Crystal record: LaThPt4Si4 (Cmmm)

This crystal was built from ThPt2Si2 (I4/mmm) by replacing 50% of the Th by La in an ordered pattern.

How was it computed?
We optimised the atoms and lattice with plane-wave PBEsol in our DFT code, keeping the symmetry. For comparison we relaxed it with the hybrid HSE06 (our DFT code) and r2SCAN+SOC (our DFT code).

Computing times, on virtual CPUs of a shared Intel Xeon server
Method | k-points | One run
PBEsol (our DFT code) | 6×6×5 | 62 s on 1 CPU
r2SCAN+SOC (our DFT code) | 6×6×5 | 3.8 min on 6 CPUs
MS0 (VASP) | 6×6×5 | not given
HSE06 (our DFT code) | 6×6×5 | 3.3 min on 16 CPUs
One run is the wall time to compute the 10-atom cell from scratch, at fixed geometry with those k-points, plus any analysis of its bands, orbitals and charges, which differs between methods.

HSE06 tends to make a metal's bands too wide and its moments too large, so a GGA is often nearer to measurement. The density of states is a broadened average over interpolated bands, and can be 20% or more from the value at the Fermi level itself.

Where are the atoms?
The crystal is orthorhombic (Cmmm). Its primitive cell in extended XYZ format, in Å:
10
Lattice="-2.1005 -2.1005 -4.9725 2.1005 2.1005 -4.9725 4.2426 -4.2426 0" pbc="T T T"
Si 2.121 -2.121 -8.756
Si 0 0 -3.773
Si 0 0 -6.172
Si 2.121 -2.121 -1.189
Pt 0.026 -2.126 -2.486
Pt 4.217 -2.116 -2.486
Pt 2.126 -0.026 -2.486
Pt 2.116 -4.217 -2.486
La 0 0 0
Th 2.121 -2.121 -4.973

What does the calculation predict?
Property | Method and value
Formation energy (eV/atom) | PBEsol gives −1.070, HSE06 gives −1.170
Volume per atom (Å³) | PBEsol gives 17.73, HSE06 gives 18.00, r2SCAN+SOC gives 18.08
Bulk modulus (GPa) | PBEsol gives 159
Density of states within 0.4 eV of E_F (states/eV per atom) | PBEsol gives 0.58, HSE06 gives 0.41, r2SCAN+SOC gives 0.52
Shear modulus (GPa) | PBEsol gives 48
Debye temperature from elasticity (K) | PBEsol gives 258

It has no band gap in PBEsol. It has none in HSE06 either.

What is known of its stability?
At 0 K, PBEsol finds no imaginary vibration at the zone centre.